Crystal record: SnCSi3 (Cm)

This crystal was modelled from Ge2Si3 (Cm; itself made from Si by substitution) by replacing Ge by Sn, then replacing 50% of the Sn by C in an ordered pattern.

How was it computed?
r2SCAN: meta-GGA DFT (our DFT code), gave the structure
PBEsol: plane-wave DFT (our DFT code), relaxed for itself

Computing times, on virtual CPUs of a shared AMD EPYC server
Method | k-points | One run
r2SCAN (our DFT code) | 8×8×8 | 2.6 min on 1 CPU
PBEsol (our DFT code) | 8×8×8 | 79 s on 1 CPU
TM (VASP) | 8×8×8 | not given
LAK (VASP) | 8×8×8 | not given
HSE06 (our DFT code) | 8×8×8 | 87 s on 8 CPUs
One run is the wall time to compute the 10-atom cell from scratch, at fixed geometry with those k-points, plus any analysis of its bands, orbitals and charges, which differs between methods.

The formation energy's elemental references include diamond-cubic C. The hardness isn't simulated, but is estimated as 0.151 times the shear modulus, by Teter's empirical rule. In tests on known covalent crystals, that was typically within 20% of the measured hardness, and at times 50% off. It leaves out the hardening of real samples by alloying, dopants and other defects.

What does the calculation predict?
Property | r2SCAN | PBEsol
Formation energy (eV/atom) | 0.309 | 0.294
Volume per atom (Å³) | 17.95 | 17.71
Bulk modulus (GPa) | n/a | 100
Vickers hardness estimate (GPa) | n/a | 8.1

It has no band gap in r2SCAN. It has none in HSE06 either.

What is known of its stability?
At 0 K, r2SCAN finds no imaginary vibration at the zone centre. In r2SCAN it is unstable against its elements.

Where are the atoms?
{"space_group": "Cm (No. 8)", "abc_angstrom": [12.367, 3.672, 9.008], "angles": [90, 118.61, 90], "sites": [["Si", "2a", 0.165, 0, 0.5268], ["Si", "2a", 0.7897, 0, 0.665], ["Si", "2a", 0.1724, 0, 0.266], ["Si", "2a", 0.7895, 0, 0.9208], ["Si", "2a", 0.0041, 0, 0.7463], ["Si", "2a", 0.6022, 0, 0.9238], ["Sn", "2a", 0.4141, 0, 0.4045], ["C", "2a", 0.0173, 0, 0.5448], ["C", "2a", 0.6184, 0, 0.145], ["Sn", "2a", 0.4274, 0, 0.107]]}